Relaxed structures: Zn7S6Te

One point defect at a time was put into Zn7S6Te: S vacancy (site 3 of 6); S vacancy (site 4 of 6); Zn vacancy (site 6 of 7). The perfect cell has 42 atoms. Its lattice was held, and the atoms relaxed.

Zn7S6Te (R3m), relaxed in r2SCAN:
{"group": "R3m", "cell": {"a": 3.885, "c": 66.679}, "sites": [["S", "3a", 0, 0, 0.038], ["S", "3a", 0, 0, 0.1763], ["S", "3a", 0, 0, 0.3252], ["S", "3a", 0, 0, 0.4636], ["S", "3a", 0, 0, 0.7508], ["S", "3a", 0, 0, 0.8892], ["Te", "3a", 0, 0, 0.6064], ["Zn", "3a", 0, 0, 0.0029], ["Zn", "3a", 0, 0, 0.1413], ["Zn", "3a", 0, 0, 0.2906], ["Zn", "3a", 0, 0, 0.4285], ["Zn", "3a", 0, 0, 0.567], ["Zn", "3a", 0, 0, 0.7157], ["Zn", "3a", 0, 0, 0.8541]]}

Zn7S6Te (R3m), relaxed in PBEsol:
{"group": "R3m", "cell": {"a": 3.859, "c": 66.275}, "sites": [["S", "3a", 0, 0, 0.1108], ["S", "3a", 0, 0, 0.2492], ["S", "3a", 0, 0, 0.5364], ["S", "3a", 0, 0, 0.6747], ["S", "3a", 0, 0, 0.8236], ["S", "3a", 0, 0, 0.962], ["Te", "3a", 0, 0, 0.3937], ["Zn", "3a", 0, 0, 0.1459], ["Zn", "3a", 0, 0, 0.2842], ["Zn", "3a", 0, 0, 0.4331], ["Zn", "3a", 0, 0, 0.5715], ["Zn", "3a", 0, 0, 0.7093], ["Zn", "3a", 0, 0, 0.8587], ["Zn", "3a", 0, 0, 0.9971]]}

A neutral S vacancy (site 3 of 6) in Zn7S6Te (R3m), 42-atom cell, relaxed in r2SCAN:
41
Lattice="0 6.7297 0 5.8281 3.3649 0 -1.9427 -1.1216 -22.2263" pbc="T T T"
S -0.044 0.023 -21.71
S 1.895 3.393 -21.718
S 3.843 6.754 -21.706
Zn -0.009 0.004 -19.393
Zn 1.937 3.371 -19.397
Zn 3.879 6.729 -19.387
Te 1.939 1.125 -18.201
Te -0.003 4.487 -18.198
Te 3.885 4.483 -18.187
Zn 0.049 4.446 -15.551
Zn 2.001 7.827 -15.552
Zn 3.961 4.44 -15.533
S 2.009 5.569 -14.811
S 0.07 2.216 -14.749
S 3.943 8.922 -14.749
Zn 2.077 5.529 -12.487
Zn 0.114 2.239 -12.384
Zn 3.944 8.872 -12.384
S 0.094 6.674 -11.753
S 2.077 3.348 -11.594
S 3.966 6.619 -11.593
Zn 0.452 6.468 -9.52
Zn 2.254 3.61 -9.191
Zn 3.827 6.33 -9.188
S 0.023 4.383 -8.678
S 2.043 7.881 -8.678
Zn 3.684 4.603 -6.872
Zn 1.826 1.18 -6.348
Zn -0.109 4.557 -6.348
S -0.184 2.267 -5.754
S 3.772 2.391 -5.754
S 1.854 5.659 -5.679
Zn -0.122 2.27 -3.397
Zn 3.801 2.336 -3.398
Zn 1.882 5.643 -3.343
S -0.074 0.042 -2.598
S 1.841 3.396 -2.609
S 3.808 6.803 -2.61
Zn 1.891 3.385 -0.258
Zn 3.842 6.764 -0.259
Zn 5.779 3.391 -0.25

A neutral S vacancy (site 3 of 6) in Zn7S6Te (R3m), 42-atom cell, relaxed in PBEsol:
41
Lattice="0 6.684 0 5.7885 3.342 0 -1.9295 -1.114 -22.0917" pbc="T T T"
S -0.045 0.023 -21.582
S 1.881 3.371 -21.591
S 3.816 6.709 -21.578
Zn -0.013 0.006 -19.281
Zn 1.922 3.351 -19.285
Zn 3.85 6.684 -19.274
Te 1.923 1.12 -18.084
Te -0.005 4.459 -18.081
Te 3.855 4.454 -18.067
Zn 0.052 4.414 -15.451
Zn 1.989 7.772 -15.453
Zn 3.938 4.408 -15.431
S 0.073 2.2 -14.655
S 1.997 5.53 -14.719
S 3.918 8.859 -14.654
Zn 2.064 5.49 -12.406
Zn 0.117 2.225 -12.303
Zn 3.919 8.808 -12.303
S 0.095 6.627 -11.685
S 2.066 3.324 -11.514
S 3.941 6.572 -11.513
Zn 0.451 6.422 -9.459
Zn 2.249 3.592 -9.128
Zn 3.8 6.274 -9.125
S 0.024 4.34 -8.628
S 2.041 7.833 -8.628
Zn 3.658 4.572 -6.835
Zn 1.81 1.175 -6.314
Zn -0.113 4.529 -6.314
S -0.191 2.251 -5.726
S 3.743 2.382 -5.727
S 1.841 5.621 -5.651
Zn -0.123 2.255 -3.382
Zn 3.774 2.321 -3.383
Zn 1.868 5.605 -3.327
S -0.074 0.042 -2.587
S 1.825 3.373 -2.599
S 3.78 6.759 -2.6
Zn 1.876 3.363 -0.26
Zn 5.739 3.369 -0.251
Zn 3.815 6.719 -0.261

A neutral S vacancy (site 4 of 6) in Zn7S6Te (R3m), 42-atom cell, relaxed in r2SCAN:
41
Lattice="0 6.7297 0 5.8281 3.3649 0 -1.9427 -1.1216 -22.2263" pbc="T T T"
S 0.007 0.007 -21.66
S 1.952 3.368 -21.66
S 3.884 6.729 -21.648
Zn -0.031 0.008 -19.342
Zn 1.934 3.334 -19.342
Zn 3.829 6.697 -19.325
Te -0.035 4.466 -18.2
Te 1.9 1.109 -18.109
Te 3.853 4.456 -18.109
Zn -0.138 4.407 -15.58
Zn 1.823 1.121 -15.442
Zn 3.825 4.383 -15.442
S 1.844 5.551 -14.823
S -0.138 2.232 -14.66
S 3.807 8.859 -14.66
Zn 1.488 5.346 -12.589
Zn -0.315 2.498 -12.255
Zn 3.949 8.573 -12.255
S -0.1 0.033 -11.746
S 1.921 3.262 -11.746
Zn 4.087 6.846 -9.936
Zn 2.053 3.437 -9.415
Zn 0.117 6.789 -9.415
S 4 4.634 -8.82
S 2.128 7.877 -8.82
S 0.09 4.538 -8.745
Zn 3.971 4.579 -6.464
Zn 2.066 7.879 -6.464
Zn 0.061 4.522 -6.41
S 0.103 2.274 -5.675
S 3.964 2.317 -5.675
S 2.017 5.651 -5.666
Zn 0.053 2.264 -3.325
Zn 3.93 2.279 -3.325
Zn 1.992 5.637 -3.32
S 3.933 6.757 -2.559
S 1.985 3.393 -2.546
S 0.045 6.752 -2.546
Zn 1.949 3.373 -0.197
Zn 0.01 6.731 -0.197
Zn 3.895 6.735 -0.207

A neutral S vacancy (site 4 of 6) in Zn7S6Te (R3m), 42-atom cell, relaxed in PBEsol:
41
Lattice="0 6.684 0 5.7885 3.342 0 -1.9295 -1.114 -22.0917" pbc="T T T"
S 0.008 0.007 -21.531
S 1.94 3.346 -21.531
S 3.857 6.683 -21.517
Zn -0.028 0.011 -19.229
Zn 1.925 3.312 -19.229
Zn 3.802 6.651 -19.209
Te -0.033 4.437 -18.084
Te 1.888 1.103 -17.987
Te 3.829 4.426 -17.987
Zn -0.143 4.374 -15.48
Zn 1.803 1.113 -15.338
Zn 3.795 4.347 -15.338
S 1.826 5.51 -14.739
S -0.144 2.215 -14.56
S 3.776 8.794 -14.56
Zn 1.475 5.307 -12.513
Zn -0.327 2.492 -12.172
Zn 3.924 8.497 -12.172
S -0.112 0.038 -11.678
S 1.907 3.226 -11.678
Zn 4.062 6.801 -9.874
Zn 2.044 3.416 -9.365
Zn 0.121 6.746 -9.365
S 3.977 4.61 -8.773
S 2.122 7.823 -8.773
S 0.091 4.508 -8.698
Zn 0.062 4.492 -6.374
Zn 3.946 4.549 -6.429
Zn 2.054 7.827 -6.429
S 0.106 2.259 -5.645
S 3.939 2.304 -5.645
S 2.005 5.613 -5.637
Zn 0.054 2.249 -3.308
Zn 3.904 2.264 -3.308
Zn 1.979 5.599 -3.303
S 1.972 3.371 -2.533
S 0.046 6.707 -2.533
S 3.908 6.712 -2.547
Zn 1.936 3.351 -0.196
Zn 0.011 6.685 -0.196
Zn 3.869 6.69 -0.208

A neutral Zn vacancy (site 6 of 7) in Zn7S6Te (R3m), 42-atom cell, relaxed in r2SCAN:
41
Lattice="0 6.7297 0 5.8281 3.3649 0 -1.9427 -1.1216 -22.2263" pbc="T T T"
S -0.006 0.003 -21.713
S 1.948 3.368 -21.714
S 3.885 6.723 -21.713
Zn -0.079 0.045 -19.427
Zn 2.021 3.41 -19.427
Zn 3.885 6.639 -19.427
Te 1.943 1.122 -18.161
Te 0 4.486 -18.161
Te 3.885 4.486 -17.962
Zn 1.943 1.122 -15.212
Zn 0 4.487 -15.212
S -0.022 2.231 -14.852
S 3.886 2.269 -14.852
S 1.965 5.595 -14.852
Zn -0.016 2.234 -12.55
Zn 3.886 2.263 -12.55
Zn 1.96 5.599 -12.55
S 1.939 3.363 -11.767
S 0.005 6.727 -11.768
S 3.886 6.735 -11.768
Zn 0.001 0 -9.458
Zn 1.943 3.365 -9.458
Zn 3.886 6.73 -9.458
S 1.943 1.122 -8.697
S 0 4.486 -8.697
S 3.886 4.487 -8.698
Zn 1.942 1.122 -6.387
Zn 0 4.486 -6.387
Zn 3.886 4.487 -6.387
S 0 2.243 -5.625
S 3.885 2.243 -5.628
S 1.943 5.608 -5.628
Zn 0 2.243 -3.314
Zn 3.885 2.243 -3.318
Zn 1.942 5.608 -3.318
S 1.944 3.366 -2.557
S 0 6.728 -2.557
S 3.883 6.731 -2.557
Zn 1.944 3.365 -0.245
Zn 0 6.728 -0.245
Zn 3.884 6.73 -0.245

A neutral Zn vacancy (site 6 of 7) in Zn7S6Te (R3m), 42-atom cell, relaxed in PBEsol:
41
Lattice="0 6.684 0 5.7885 3.342 0 -1.9295 -1.114 -22.0917" pbc="T T T"
S -0.008 0.004 -21.564
S 1.937 3.346 -21.564
S 3.859 6.675 -21.564
Zn -0.099 0.057 -19.287
Zn 2.028 3.399 -19.287
Zn 3.859 6.57 -19.287
Te 1.929 1.114 -18.026
Te 0 4.456 -18.026
Te 3.859 4.456 -17.771
Zn 1.93 1.114 -15.15
Zn 0 4.456 -15.15
S -0.044 2.203 -14.791
S 3.859 2.279 -14.791
S 1.974 5.545 -14.791
Zn -0.015 2.22 -12.496
Zn 3.859 2.245 -12.496
Zn 1.944 5.562 -12.496
S 1.924 3.339 -11.715
S 0.005 6.681 -11.715
S 3.859 6.69 -11.715
Zn 1.929 3.342 -9.414
Zn 0.001 6.683 -9.414
Zn 3.859 6.685 -9.414
S 1.929 1.114 -8.654
S 0 4.456 -8.654
S 3.859 4.456 -8.656
Zn 1.929 1.114 -6.351
Zn 0 4.455 -6.351
Zn 3.86 4.456 -6.353
S 0 2.228 -5.591
S 3.859 2.228 -5.595
S 1.93 5.57 -5.595
Zn 0 2.228 -3.286
Zn 3.859 2.228 -3.293
Zn 1.93 5.57 -3.293
S 1.932 3.343 -2.532
S 0 6.681 -2.533
S 3.857 6.685 -2.533
Zn 1.932 3.343 -0.228
Zn 0 6.681 -0.228
Zn 3.857 6.685 -0.228
